Relaxed structures: Mg2VO3

One point defect at a time was put into Mg2VO3: O vacancy (next to 3 Mg and 3 V); V-on-Mg antisite; Mg-on-V antisite. The perfect cell has 48 atoms. Its lattice was held, and the atoms relaxed.

A neutral O vacancy (next to 3 Mg and 3 V) in Mg2VO3 (C2/m), 48-atom cell, spin-polarized, relaxed in PBEsol:
47
Lattice="-5.9969 5.0224 -0.0199 -5.9969 -5.0224 0.0199 1.4992 2.4834 7.4177" pbc="T T T"
V -4.515 -2.506 0.017
V -3.027 -0.03 0.001
V -4.481 2.517 -0.003
V -5.967 4.997 -0.019
O -1.499 0.833 1.25
O -8.981 -1.68 1.298
O -6.01 -1.681 1.298
O -2.99 -1.719 1.305
O -10.494 0.817 1.298
O -7.497 0.801 1.323
O -4.5 0.816 1.294
O -6.007 3.304 1.282
Mg -6.011 -3.37 2.488
Mg -7.495 -0.853 2.518
Mg -4.497 -0.853 2.495
Mg -9.003 1.648 2.49
Mg -5.99 1.648 2.493
Mg -2.984 1.651 2.463
Mg -7.494 4.164 2.463
Mg -4.501 4.168 2.475
O -4.505 -2.524 3.726
O -8.998 -0.015 3.726
O -5.994 -0.013 3.723
O -2.995 -0.015 3.711
O -7.496 2.495 3.706
O -4.491 2.498 3.697
O -1.497 2.496 3.708
O -6 5.002 3.696
Mg -2.999 -1.682 4.945
Mg -4.481 0.83 4.945
Mg -1.496 0.826 4.932
Mg -5.998 3.321 4.942
Mg -2.998 3.338 4.929
Mg -4.504 5.85 4.915
Mg -5.995 -1.682 4.963
Mg -7.509 0.832 4.954
O 0 1.644 6.147
O -9.002 1.682 6.13
O -2.993 1.679 6.129
O -7.521 4.184 6.119
O -4.475 4.183 6.12
O -1.473 4.173 6.136
O -4.521 -0.847 6.154
V -5.996 0.237 7.342
V -7.413 2.438 7.383
V -4.582 2.436 7.382
V -5.998 4.91 7.399

A neutral V-on-Mg antisite in Mg2VO3 (C2/m), 48-atom cell, spin-polarized, relaxed in PBEsol:
48
Lattice="-5.9969 5.0224 -0.0199 -5.9969 -5.0224 0.0199 1.4992 2.4834 7.4177" pbc="T T T"
V -6.009 -4.985 0.068
V -7.469 -2.591 0.079
V -4.521 -2.576 0.075
O -5.997 -1.58 1.235
O -8.99 -1.72 1.314
O -3.003 -1.716 1.315
O -10.418 0.768 1.333
O -7.52 0.829 1.272
O -4.468 0.826 1.279
O -1.586 0.766 1.341
O -5.994 3.335 1.31
V -6 -3.357 2.295
Mg -7.499 -0.85 2.483
Mg -4.494 -0.846 2.485
Mg -8.978 1.65 2.497
Mg -5.996 1.653 2.484
Mg -3.015 1.651 2.507
Mg -7.495 4.155 2.502
Mg -4.499 4.154 2.502
O -4.504 -2.522 3.678
O -8.982 -0.021 3.72
O -5.996 -0.008 3.711
O -3.006 -0.016 3.734
O -7.49 2.493 3.723
O -4.501 2.492 3.73
O -1.496 2.495 3.678
O -6.004 5.014 3.672
Mg -5.991 -1.691 4.905
Mg -3.006 -1.677 4.949
Mg -7.489 0.819 4.95
Mg -1.495 0.829 4.92
Mg -6.004 3.338 4.944
Mg -2.99 3.344 4.939
Mg -4.508 5.866 4.872
Mg -4.499 0.83 4.967
O -4.503 -0.847 6.129
O -9.033 1.671 6.089
O 0.026 1.673 6.076
O -7.507 4.172 6.138
O -4.502 4.226 6.077
O -1.479 4.16 6.134
O -5.996 1.656 6.177
O -2.991 1.662 6.164
V -7.582 2.419 7.402
V -1.408 2.415 7.398
V -4.491 2.61 7.403
V -3.004 5.039 7.405
V -5.991 5.054 7.403

A neutral Mg-on-V antisite in Mg2VO3 (C2/m), 48-atom cell, spin-polarized, relaxed in PBEsol:
{"group": "P-1", "cell": {"a": 7.822, "b": 7.822, "c": 7.965, "alpha": 93.07, "beta": 110.01, "gamma": 100.11}, "sites": [["Mg", "1a", 0, 0, 0], ["Mg", "2i", 0.0403, 0.1256, 0.6664], ["Mg", "2i", 0.0854, 0.2487, 0.3344], ["Mg", "2i", 0.164, 0.4979, 0.6609], ["Mg", "2i", 0.2125, 0.6289, 0.3396], ["Mg", "2i", 0.2899, 0.8753, 0.6677], ["Mg", "2i", 0.3343, 0.0009, 0.3322], ["Mg", "2i", 0.4144, 0.2485, 0.6639], ["Mg", "2i", 0.4582, 0.3761, 0.3342], ["O", "2i", 0.0107, 0.5609, 0.8141], ["O", "2i", 0.0631, 0.6895, 0.5012], ["O", "2i", 0.1053, 0.8125, 0.1716], ["O", "2i", 0.1448, 0.9394, 0.8324], ["O", "2i", 0.1875, 0.0623, 0.4996], ["O", "2i", 0.2289, 0.1923, 0.1664], ["O", "2i", 0.2629, 0.3151, 0.8243], ["O", "2i", 0.3131, 0.4368, 0.4997], ["O", "2i", 0.3607, 0.5671, 0.1784], ["O", "2i", 0.3863, 0.6814, 0.8214], ["O", "2i", 0.439, 0.814, 0.5019], ["O", "2i", 0.4791, 0.9402, 0.1694], ["V", "1e", 0.5, 0.5, 0], ["V", "2i", 0.1184, 0.4003, 0.0001], ["V", "2i", 0.2415, 0.7393, 0.9988], ["V", "2i", 0.3839, 0.1417, 0.9995]]}
